Tetragonal Zr4PtGa from first principles

The starting structure is a calculated one from the Alexandria database (agm005877717).

Method
Structure relaxed by r2SCAN in our DFT code. Also run on that structure: the hybrid HSE06 (our DFT code). Relaxed separately: PBEsol (our DFT code) and the machine-learned potential PET-OMat-S.

Computing times, on virtual CPUs of a shared AMD EPYC server
Method | k-points | One run
r2SCAN (our DFT code) | 9×9×9 | 94 s on 1 CPU
r2SCAN (VASP) | 9×9×9 | not given
PBEsol (our DFT code) | 9×9×9 | 43 s on 1 CPU
mBEEF (VASP) | 9×9×9 | not given
r2SCAN+SOC (our DFT code) | 9×9×9 | 1.9 min on 2 CPUs
HSE06 (our DFT code) | 9×9×9 | 72 s on 12 CPUs
PET-OMat-S | n/a | under 1 s on 1 CPU
One run is the wall time to compute the 6-atom cell from scratch, at fixed geometry with those k-points, plus any analysis of its bands, orbitals and charges, which differs between methods.

HSE06 tends to make a metal's bands too wide and its moments too large, so a GGA is often nearer to measurement. The density of states is a broadened average over interpolated bands, and can be 20% or more from the value at the Fermi level itself.

Structure
The crystal is tetragonal (I422). Its primitive cell in fractional coordinates:
a, b, c = 5.46, 5.46, 5.46 Å; α, β, γ = 104.18°, 104.18°, 120.68°
Ga 0.5 0.5 0
Zr 0.9068 0.4068 0.8136
Zr 0.4068 0.5932 0.5
Zr 0.5932 0.0932 0.1864
Zr 0.0932 0.9068 0.5
Pt 0 0 0

Stability
At 0 K, PBEsol finds no imaginary vibration at the zone centre.

Properties
Property | Method and value
Formation energy (eV/atom) | r2SCAN gives −0.663, PBEsol gives −0.626, PET-OMat-S gives −0.593
Volume per atom (Å³) | r2SCAN gives 20.27, PBEsol gives 19.65, PET-OMat-S gives 20.47
Bulk modulus (GPa) | PBEsol gives 133, PET-OMat-S gives 109
Density of states at E_F (states/eV per atom) | r2SCAN gives 0.98, HSE06 gives 0.82, PBEsol gives 1.03
Shear modulus (GPa) | PBEsol gives 27, PET-OMat-S gives 27
Debye temperature from elasticity (K) | PBEsol gives 218, PET-OMat-S gives 220
Highest phonon at Γ (cm⁻¹) | PBEsol gives 244, PET-OMat-S gives 228

It has no band gap in r2SCAN, and the states at the Fermi level are mainly Zr d. It has none in HSE06 either.